Tetragonal FePt4PdAs from first principles

FePt4PdAs was modelled from FePt4PdP (P4/mmm) by replacing P by As.

PBEsol: plane-wave DFT (VASP), gave the structure
SevenNet-0: machine-learned potential, relaxed for itself
r2SCAN: meta-GGA DFT (VASP), relaxed for itself

Computing times, on virtual CPUs of a shared Intel Xeon server
Method | k-points | One run
PBEsol (VASP) | 8×8×2 | not given
r2SCAN (VASP) | 8×8×2 | not given
SevenNet-0 | n/a | under 1 s on 1 CPU
PBEsol+DMFT (w2dynamics) | 10×10×6 | 14 min on 8 CPUs
One run is the wall time to compute the 14-atom cell from scratch, at fixed geometry with those k-points, plus any analysis of its bands, orbitals and charges, which differs between methods. DMFT's k-points and times are for primitive cells, which can have fewer atoms, and one run covers its bands and all the iterations of its loop.

In a related crystal, the magnetocrystalline anisotropy (positive for an easy axis) still moved with levels on about a quarter more k-points along each axis than its usual fine mesh. The anisotropy is the energy with the spins across an axis, as a mean over such directions, less that with them along it. Here that axis is the magnetic structure's main axis of symmetry. It is the spin-orbit part alone, with no dipolar or shape energy, for a perfectly ordered crystal at 0 K, from the magnetic force theorem on a finer k-mesh than the one listed (in the first method, 17×17×5). In tests on 17 metals, PBEsol gave the measured sign for 16, but came within a factor of two for only 10. Bulk FePt4PdAs was computed with one antiparallel order, which can lower its symmetry. At its relaxed geometry under PBEsol, the parallel order ends about 70 meV per magnetic atom higher, and no other order was tried.

Formation energy (eV/atom): PBEsol gives −0.210, SevenNet-0 gives −0.203, r2SCAN gives −0.298
Volume per atom (Å³): PBEsol gives 15.27, SevenNet-0 gives 15.80, r2SCAN gives 15.57
Magnetocrystalline anisotropy (positive for an easy axis), in meV/atom: PBEsol gives −0.302
Magnetocrystalline anisotropy per volume (positive for an easy axis), in MJ/m³: PBEsol gives −3.17

It has no band gap in PBEsol, and the states at the Fermi level are mainly Fe d and Pt d. Dynamical mean-field theory (PBEsol+DMFT in w2dynamics; U = 6.6 eV and J = 0.82 eV on Fe d; U = 5.1 eV and J = 0.7 eV on Pd d; a static U of 2 eV on As p) describes the paramagnet at 600 K. Such results depend on U and J, and some true Mott insulators stay metals. The paramagnet is a bad metal, in which d electrons of Fe scatter too strongly to form quasiparticles, so it has no mass enhancement. It has unscreened d moments of up to 3.0 μB.

At 0 K, SevenNet-0 finds no imaginary vibration in a supercell of 56 atoms.

Tetragonal, P4/mmm (No. 123), with a = 3.915 Å, c = 6.972 Å
As 1d (1/2, 1/2, 1/2)
Fe 1a (0, 0, 0)
Pd 1c (1/2, 1/2, 0)
Pt 4i (0, 1/2, 0.271)